Relaxed structures: NbN

Biaxial strain was applied to NbN in the (10-10) plane. Positive strain is tensile. The atoms and the rest of the lattice relaxed, so that the only stress is the imposed one.

NbN (P-6m2), -0.8% biaxial strain in the (10-10) plane, relaxed in PBE (VASP):
{"group": "Amm2", "cell": {"a": 2.858, "b": 2.936, "c": 5.151}, "sites": [["N", "2a", 0, 0, 0.3337], ["Nb", "2b", 0.5, 0, 0.6663]]}

NbN (P-6m2), -1.6% biaxial strain in the (10-10) plane, relaxed in PBE (VASP):
{"group": "Amm2", "cell": {"a": 2.835, "b": 2.912, "c": 5.176}, "sites": [["N", "2a", 0, 0, 0.334], ["Nb", "2b", 0.5, 0, 0.666]]}

NbN (P-6m2), -2.4% biaxial strain in the (10-10) plane, relaxed in PBE (VASP):
{"group": "Amm2", "cell": {"a": 2.812, "b": 2.889, "c": 5.201}, "sites": [["N", "2a", 0, 0, 0.3344], ["Nb", "2b", 0.5, 0, 0.6656]]}

NbN (P-6m2), -2.4% biaxial strain in the (10-10) plane, relaxed in r2SCAN (VASP):
{"group": "Amm2", "cell": {"a": 2.807, "b": 2.882, "c": 5.187}, "sites": [["N", "2a", 0, 0, 0.3343], ["Nb", "2b", 0.5, 0, 0.6657]]}

NbN (P-6m2), -2.4% biaxial strain in the (10-10) plane, other dimensions held, relaxed in PBE (VASP):
{"group": "Amm2", "cell": {"a": 2.812, "b": 2.889, "c": 5.126}, "sites": [["N", "2a", 0, 0, 0.3341], ["Nb", "2b", 0.5, 0, 0.6659]]}
